Relaxed structures: Ti3SiO8

In Ti3SiO8, one Si atom in 4 was replaced by Al, Pd or Bi. All runs used one cell of 48 atoms, in which the atoms and the lattice relaxed.

Ti3SiO8 (P2/m), relaxed in r2SCAN:
{"group": "P2/m", "cell": {"a": 4.488, "b": 2.88, "c": 9.048, "beta": 90.62}, "sites": [["O", "2m", 0.1824, 0, 0.4105], ["O", "2m", 0.2008, 0, 0.9015], ["O", "2n", 0.2821, 0.5, 0.6375], ["O", "2n", 0.3067, 0.5, 0.1625], ["Si", "1f", 0, 0.5, 0.5], ["Ti", "1b", 0, 0.5, 0], ["Ti", "2m", 0.4984, 0, 0.2627]]}

Ti3SiO8 (P2/m), relaxed in r2SCAN+D3(BJ)-ATM:
{"group": "P2/m", "cell": {"a": 4.479, "b": 2.877, "c": 9.031, "beta": 90.61}, "sites": [["O", "2m", 0.1825, 0, 0.4105], ["O", "2m", 0.2013, 0, 0.9015], ["O", "2n", 0.282, 0.5, 0.6376], ["O", "2n", 0.306, 0.5, 0.1624], ["Si", "1f", 0, 0.5, 0.5], ["Ti", "1b", 0, 0.5, 0], ["Ti", "2m", 0.4985, 0, 0.2626]]}

Al substituting for Si in Ti3SiO8 (P2/m), 1 in 4, relaxed in r2SCAN:
{"group": "C2/m", "cell": {"a": 9.005, "b": 11.58, "c": 10.081, "beta": 116.08}, "sites": [["Al", "2c", 0, 0, 0.5], ["O", "4i", 0.0748, 0.5, 0.3637], ["O", "4i", 0.076, 0, 0.357], ["O", "4i", 0.1778, 0, 0.1591], ["O", "4i", 0.18, 0.5, 0.1644], ["O", "8j", 0.0715, 0.2507, 0.3611], ["O", "8j", 0.1004, 0.375, 0.9019], ["O", "8j", 0.101, 0.1249, 0.9005], ["O", "8j", 0.1354, 0.3765, 0.5901], ["O", "8j", 0.1393, 0.1353, 0.5916], ["O", "8j", 0.1756, 0.2494, 0.1593], ["Si", "2d", 0, 0.5, 0.5], ["Si", "4h", 0, 0.2528, 0.5], ["Ti", "4e", 0.25, 0.25, 0], ["Ti", "4i", 0.2454, 0.5, 0.9976], ["Ti", "8j", 0.1283, 0.124, 0.2593], ["Ti", "8j", 0.1367, 0.3739, 0.2647]]}

Al substituting for Si in Ti3SiO8 (P2/m), 1 in 4, relaxed in PBEsol:
{"group": "C2/m", "cell": {"a": 9.003, "b": 11.539, "c": 10.082, "beta": 116.13}, "sites": [["Al", "2c", 0, 0, 0.5], ["O", "4i", 0.0749, 0.5, 0.3629], ["O", "4i", 0.0761, 0, 0.3565], ["O", "4i", 0.1779, 0, 0.1588], ["O", "4i", 0.18, 0.5, 0.1639], ["O", "8j", 0.0718, 0.2506, 0.3605], ["O", "8j", 0.1001, 0.3749, 0.9019], ["O", "8j", 0.1009, 0.1248, 0.9007], ["O", "8j", 0.1359, 0.3765, 0.5905], ["O", "8j", 0.1396, 0.1352, 0.592], ["O", "8j", 0.1756, 0.2494, 0.1589], ["Si", "2d", 0, 0.5, 0.5], ["Si", "4h", 0, 0.2528, 0.5], ["Ti", "4e", 0.25, 0.25, 0], ["Ti", "4i", 0.2455, 0.5, 0.9974], ["Ti", "8j", 0.1283, 0.1241, 0.2588], ["Ti", "8j", 0.1365, 0.374, 0.2641]]}

Al substituting for Si in Ti3SiO8 (P2/m), 1 in 4, relaxed in r2SCAN+D3(BJ)-ATM:
{"group": "C2/m", "cell": {"a": 8.985, "b": 11.566, "c": 10.063, "beta": 116.08}, "sites": [["Al", "2c", 0, 0, 0.5], ["O", "4i", 0.0745, 0.5, 0.3636], ["O", "4i", 0.0759, 0, 0.357], ["O", "4i", 0.1781, 0, 0.1591], ["O", "4i", 0.1803, 0.5, 0.1644], ["O", "8j", 0.0714, 0.2507, 0.361], ["O", "8j", 0.1, 0.375, 0.9018], ["O", "8j", 0.1008, 0.1249, 0.9006], ["O", "8j", 0.1356, 0.3764, 0.5901], ["O", "8j", 0.1394, 0.1352, 0.5915], ["O", "8j", 0.1757, 0.2494, 0.1592], ["Si", "2d", 0, 0.5, 0.5], ["Si", "4h", 0, 0.2526, 0.5], ["Ti", "4e", 0.25, 0.25, 0], ["Ti", "4i", 0.2454, 0.5, 0.998], ["Ti", "8j", 0.1285, 0.124, 0.2593], ["Ti", "8j", 0.1363, 0.3739, 0.2646]]}

Pd substituting for Si in Ti3SiO8 (P2/m), 1 in 4, relaxed in r2SCAN:
{"group": "C2/m", "cell": {"a": 9.039, "b": 11.616, "c": 10.109, "beta": 116.24}, "sites": [["O", "4i", 0.0759, 0.5, 0.3638], ["O", "4i", 0.0799, 0, 0.3516], ["O", "4i", 0.1778, 0, 0.1581], ["O", "4i", 0.1818, 0.5, 0.1658], ["O", "8j", 0.0728, 0.2514, 0.3594], ["O", "8j", 0.1007, 0.3757, 0.9022], ["O", "8j", 0.1009, 0.1255, 0.9016], ["O", "8j", 0.1343, 0.3767, 0.5906], ["O", "8j", 0.1398, 0.1398, 0.5923], ["O", "8j", 0.1758, 0.2506, 0.1584], ["Pd", "2c", 0, 0, 0.5], ["Si", "2d", 0, 0.5, 0.5], ["Si", "4h", 0, 0.2554, 0.5], ["Ti", "4e", 0.25, 0.25, 0], ["Ti", "4i", 0.2482, 0, 0.9958], ["Ti", "8j", 0.1274, 0.3745, 0.2603], ["Ti", "8j", 0.1334, 0.126, 0.2583]]}

Pd substituting for Si in Ti3SiO8 (P2/m), 1 in 4, relaxed in PBEsol:
{"group": "C2/m", "cell": {"a": 9.034, "b": 11.574, "c": 10.106, "beta": 116.26}, "sites": [["O", "4i", 0.0761, 0.5, 0.3631], ["O", "4i", 0.0795, 0, 0.3518], ["O", "4i", 0.1778, 0, 0.1582], ["O", "4i", 0.1816, 0.5, 0.165], ["O", "8j", 0.0732, 0.2512, 0.3591], ["O", "8j", 0.1006, 0.3756, 0.9023], ["O", "8j", 0.1008, 0.1254, 0.9018], ["O", "8j", 0.1348, 0.3767, 0.591], ["O", "8j", 0.1399, 0.1392, 0.5927], ["O", "8j", 0.1761, 0.2507, 0.1583], ["Pd", "2c", 0, 0, 0.5], ["Si", "2d", 0, 0.5, 0.5], ["Si", "4h", 0, 0.2556, 0.5], ["Ti", "4e", 0.25, 0.25, 0], ["Ti", "4i", 0.2486, 0, 0.9971], ["Ti", "8j", 0.1281, 0.3747, 0.2599], ["Ti", "8j", 0.1326, 0.1261, 0.258]]}

Pd substituting for Si in Ti3SiO8 (P2/m), 1 in 4, relaxed in r2SCAN+D3(BJ)-ATM:
{"group": "C2/m", "cell": {"a": 9.02, "b": 11.602, "c": 10.089, "beta": 116.24}, "sites": [["O", "4i", 0.0759, 0.5, 0.3639], ["O", "4i", 0.0799, 0, 0.3516], ["O", "4i", 0.178, 0, 0.158], ["O", "4i", 0.1822, 0.5, 0.1659], ["O", "8j", 0.0728, 0.2514, 0.3595], ["O", "8j", 0.1005, 0.3757, 0.9022], ["O", "8j", 0.1006, 0.1255, 0.9016], ["O", "8j", 0.1344, 0.3767, 0.5907], ["O", "8j", 0.1398, 0.1398, 0.5924], ["O", "8j", 0.176, 0.2507, 0.1583], ["Pd", "2c", 0, 0, 0.5], ["Si", "2d", 0, 0.5, 0.5], ["Si", "4h", 0, 0.2554, 0.5], ["Ti", "4e", 0.25, 0.25, 0], ["Ti", "4i", 0.2481, 0, 0.9961], ["Ti", "8j", 0.1274, 0.3746, 0.2602], ["Ti", "8j", 0.1333, 0.126, 0.2583]]}

Bi substituting for Si in Ti3SiO8 (P2/m), 1 in 4, spin-polarized, relaxed in r2SCAN:
{"group": "C2", "cell": {"a": 9.13, "b": 11.74, "c": 10.157, "beta": 116.19}, "sites": [["Bi", "2a", 0, 0.3723, 0], ["O", "4c", 0.015, 0.3735, 0.3267], ["O", "4c", 0.0183, 0.6245, 0.3466], ["O", "4c", 0.0198, 0.1241, 0.3479], ["O", "4c", 0.0294, 0.8771, 0.3512], ["O", "4c", 0.0405, 0.7535, 0.9076], ["O", "4c", 0.0429, 0.9934, 0.9087], ["O", "4c", 0.0503, 0.5276, 0.9044], ["O", "4c", 0.0523, 0.2203, 0.9039], ["O", "4c", 0.1952, 0.498, 0.5939], ["O", "4c", 0.1973, 0.2509, 0.5968], ["O", "4c", 0.2005, 0.7492, 0.599], ["O", "4c", 0.2035, 0.0004, 0.6011], ["O", "4c", 0.2095, 0.1185, 0.1427], ["O", "4c", 0.2147, 0.8738, 0.1351], ["O", "4c", 0.2152, 0.625, 0.1445], ["O", "4c", 0.2465, 0.3742, 0.1598], ["Si", "2a", 0, 0.1121, 0], ["Si", "2a", 0, 0.6354, 0], ["Si", "2a", 0, 0.8737, 0], ["Ti", "4c", 0.1018, 0.7566, 0.7398], ["Ti", "4c", 0.1235, 0.0055, 0.756], ["Ti", "4c", 0.1386, 0.252, 0.7608], ["Ti", "4c", 0.1389, 0.5092, 0.763], ["Ti", "4c", 0.2335, 0.377, 0.4853], ["Ti", "4c", 0.2443, 0.1254, 0.4953]]}

Bi substituting for Si in Ti3SiO8 (P2/m), 1 in 4, spin-polarized, relaxed in PBEsol:
{"group": "C2", "cell": {"a": 9.127, "b": 11.705, "c": 10.152, "beta": 116.16}, "sites": [["Bi", "2a", 0, 0.3722, 0], ["O", "4c", 0.0155, 0.3732, 0.3272], ["O", "4c", 0.0186, 0.6241, 0.3468], ["O", "4c", 0.0202, 0.1239, 0.3482], ["O", "4c", 0.0301, 0.8772, 0.3518], ["O", "4c", 0.0406, 0.7533, 0.9071], ["O", "4c", 0.0432, 0.993, 0.9084], ["O", "4c", 0.0501, 0.5273, 0.9037], ["O", "4c", 0.0527, 0.22, 0.9034], ["O", "4c", 0.1947, 0.4977, 0.5935], ["O", "4c", 0.1975, 0.2505, 0.597], ["O", "4c", 0.2001, 0.7489, 0.5989], ["O", "4c", 0.2032, 0.0003, 0.601], ["O", "4c", 0.2098, 0.118, 0.1431], ["O", "4c", 0.2152, 0.8735, 0.1356], ["O", "4c", 0.2158, 0.6242, 0.1447], ["O", "4c", 0.2472, 0.3739, 0.1603], ["Si", "2a", 0, 0.1118, 0], ["Si", "2a", 0, 0.6353, 0], ["Si", "2a", 0, 0.8735, 0], ["Ti", "4c", 0.101, 0.757, 0.739], ["Ti", "4c", 0.1247, 0.0065, 0.7567], ["Ti", "4c", 0.1374, 0.2532, 0.7601], ["Ti", "4c", 0.1381, 0.5094, 0.762], ["Ti", "4c", 0.2349, 0.3782, 0.4862], ["Ti", "4c", 0.2437, 0.1266, 0.4951]]}

Bi substituting for Si in Ti3SiO8 (P2/m), 1 in 4, spin-polarized, relaxed in r2SCAN+D3(BJ)-ATM:
{"group": "C2", "cell": {"a": 9.108, "b": 11.724, "c": 10.136, "beta": 116.23}, "sites": [["Bi", "2a", 0, 0.3727, 0], ["O", "4c", 0.0151, 0.3737, 0.3265], ["O", "4c", 0.0188, 0.6244, 0.3469], ["O", "4c", 0.0198, 0.1245, 0.348], ["O", "4c", 0.0294, 0.877, 0.3511], ["O", "4c", 0.0406, 0.7536, 0.9075], ["O", "4c", 0.0427, 0.9937, 0.9085], ["O", "4c", 0.0503, 0.5277, 0.9043], ["O", "4c", 0.0522, 0.2205, 0.9039], ["O", "4c", 0.1952, 0.498, 0.5942], ["O", "4c", 0.1973, 0.2511, 0.5967], ["O", "4c", 0.2003, 0.7492, 0.5991], ["O", "4c", 0.2031, 0.0005, 0.601], ["O", "4c", 0.2101, 0.1193, 0.1429], ["O", "4c", 0.2145, 0.874, 0.1348], ["O", "4c", 0.215, 0.6252, 0.1444], ["O", "4c", 0.2464, 0.3743, 0.1595], ["Si", "2a", 0, 0.1124, 0], ["Si", "2a", 0, 0.6355, 0], ["Si", "2a", 0, 0.8739, 0], ["Ti", "4c", 0.1028, 0.7559, 0.7406], ["Ti", "4c", 0.1225, 0.0051, 0.7552], ["Ti", "4c", 0.1382, 0.2514, 0.7609], ["Ti", "4c", 0.1392, 0.5085, 0.7631], ["Ti", "4c", 0.2338, 0.3764, 0.4856], ["Ti", "4c", 0.2454, 0.125, 0.4961]]}
